Relaxed structures: Fe3GaAl2

Films of Fe3GaAl2 were cut with (110) or (101) faces. Each has the bulk's composition, and bare surfaces. Indices refer to the conventional cell of the ordered crystal (P4/mmm). On the cubic axes of the simpler crystal in which Al and Ga aren't told apart, (110) is of the type {110} and (101) is of the type {310}. The in-plane lattice was held at the bulk's, and all atoms relaxed.

The (110) surface of Fe3GaAl2 (P4/mmm), 8.1 Å film, spin-polarized, relaxed in PBEsol:
24
Lattice="8.5255 0 0 0 4.0312 0 0 0 19.0518" pbc="T T F"
Ga 4.263 0 6.151
Al 1.404 0 6.283
Al 7.122 0 6.283
Fe 0 2.016 6.607
Fe 2.881 2.016 6.67
Fe 5.645 2.016 6.67
Fe 2.856 0 8.298
Fe 5.67 0 8.298
Fe 0 0 8.376
Al 1.399 2.016 8.646
Al 7.126 2.016 8.646
Ga 4.263 2.016 8.685
Al 1.399 0 10.406
Ga 4.263 0 10.367
Al 7.126 0 10.406
Fe 0 2.016 10.676
Fe 2.856 2.016 10.753
Fe 5.67 2.016 10.753
Fe 0 0 12.445
Fe 2.881 0 12.382
Fe 5.645 0 12.382
Al 1.404 2.016 12.768
Al 7.122 2.016 12.768
Ga 4.263 2.016 12.901

The (101) surface of Fe3GaAl2 (P4/mmm), 10.8 Å film, spin-polarized, relaxed in PBEsol:
24
Lattice="8.9894 0 0 0 2.8505 0 0 0 22.9283" pbc="T T F"
Al 0.7 1.425 6.575
Fe 5.534 0 6.786
Ga 3.498 1.425 7.107
Fe 7.903 0 7.308
Fe 1.813 0 8.156
Al 6.415 1.425 8.54
Fe 4.49 0 8.987
Al 0.028 1.425 9.212
Ga 2.7 1.425 9.948
Fe 7.267 0 10.228
Al 5.326 1.425 10.941
Fe 1 0 11.085
Fe 3.453 0 11.843
Al 8.116 1.425 11.988
Fe 6.175 0 12.701
Ga 1.753 1.425 12.98
Al 4.425 1.425 13.716
Fe 8.952 0 13.942
Al 7.027 1.425 14.389
Fe 2.64 0 14.772
Fe 5.539 0 15.62
Ga 0.954 1.425 15.821
Fe 7.908 0 16.142
Al 3.753 1.425 16.354
